Relaxed structures: Au

One point defect at a time was put into pure Au: Au vacancy; C interstitial; B interstitial. The perfect cell has 36 atoms. Its lattice was held, and the atoms relaxed.

A neutral Au vacancy in Au (P63/mmc), 36-atom cell, relaxed in PBE:
{"group": "P-6m2", "cell": {"a": 8.739, "c": 9.81}, "sites": [["Au", "1b", 0, 0, 0.5], ["Au", "1c", "1/3", "2/3", 0], ["Au", "1d", "1/3", "2/3", 0.5], ["Au", "1e", "2/3", "1/3", 0], ["Au", "1f", "2/3", "1/3", 0.5], ["Au", "6l", 0.0001, 0.3262, 0], ["Au", "6m", 0.3335, 0, 0.5], ["Au", "6n", 0.1099, 0.2197, 0.246], ["Au", "6n", 0.111, 0.5555, 0.2482], ["Au", "6n", 0.4434, 0.2217, 0.2486]]}

A neutral C interstitial in Au (P63/mmc), 36-atom cell, relaxed in PBE:
{"group": "P-3m1", "cell": {"a": 8.739, "c": 9.81}, "sites": [["Au", "6i", 0.1107, 0.5554, 0.8756], ["Au", "6i", 0.1114, 0.2228, 0.3776], ["Au", "6i", 0.1118, 0.5559, 0.3762], ["Au", "6i", 0.1164, 0.2328, 0.8682], ["Au", "6i", 0.2226, 0.4451, 0.6255], ["Au", "6i", 0.2231, 0.4462, 0.1274], ["C", "1a", 0, 0, 0]]}

A neutral B interstitial in Au (P63/mmc), 36-atom cell, relaxed in PBE:
{"group": "P-3m1", "cell": {"a": 8.739, "c": 9.81}, "sites": [["Au", "6i", 0.111, 0.5555, 0.8746], ["Au", "6i", 0.1113, 0.5556, 0.3748], ["Au", "6i", 0.1115, 0.223, 0.3778], ["Au", "6i", 0.1156, 0.2312, 0.8673], ["Au", "6i", 0.223, 0.446, 0.6237], ["Au", "6i", 0.223, 0.446, 0.126], ["B", "1a", 0, 0, 0]]}
